Au3BiSe4 (C2/m)

Au3BiSe4 was built from Ag3BiTe4 (C2/m) by replacing Ag by Au, then replacing Te by Se.

Structure relaxed by r2SCAN in the program VASP. Also run on that structure: the hybrid HSE06 (VASP). Relaxed separately: PBEsol (VASP) and the machine-learned potential PET-OMAD-S.

Computing times, on virtual CPUs of a shared Intel Xeon server
Method | k-points | One run
r2SCAN (VASP) | 6×6×9 | not given
r2SCAN (GPAW) | 6×6×9 | 4.9 min on 8 CPUs
PBEsol (VASP) | 6×6×9 | not given
MS-B86bl (VASP) | 6×6×9 | not given
HSE06 (VASP) | 6×6×8 | not given
PET-OMAD-S | n/a | under 1 s on 1 CPU
One run is the wall time to compute the 8-atom cell from scratch, at fixed geometry with those k-points, plus any analysis of its bands, orbitals and charges, which differs between methods. HSE06 (VASP) takes its exact exchange from every second k-point along each axis.

A machine-learned potential finds that this structure, once disturbed, distorts and gains at least 29 meV per atom. HSE06 tends to make a metal's bands too wide and its moments too large, so a GGA is often nearer to measurement. The density of states is a broadened average over interpolated bands, and can be 20% or more from the value at the Fermi level itself.

Property | r2SCAN | HSE06 | PBEsol | PET-OMAD-S
Formation energy (eV/atom) | −0.113 | n/a | −0.092 | −0.085
Volume per atom (Å³) | 23.68 | n/a | 22.52 | 22.32
Density of states at E_F (states/eV per atom) | 0.24 | 0.15 | 0.29 | n/a

It has no band gap in r2SCAN, and the states at the Fermi level are mainly Se p and Au d. It has none in HSE06 either.

At 0 K, PET-OMAD-S finds it unstable, with imaginary vibration at the zone centre (down to 89i cm⁻¹).

The crystal is monoclinic (C2/m). Its primitive cell in JSON:
{"lattice_angstrom": [[5.3982, -4.0284, 0.0912], [5.3982, 4.0284, 0.0912], [0.0548, 0.0, 4.3559]], "species": ["Au", "Au", "Au", "Se", "Se", "Se", "Se", "Bi"], "fractional": [[0.0, 0.0, 0.0], [0.0, 0.5, 0.5], [0.5, 0.0, 0.5], [0.7504, 0.2496, 0.5], [0.2496, 0.7504, 0.5], [0.2313, 0.2313, 0.8406], [0.7687, 0.7687, 0.1594], [0.5, 0.5, 0.0]]}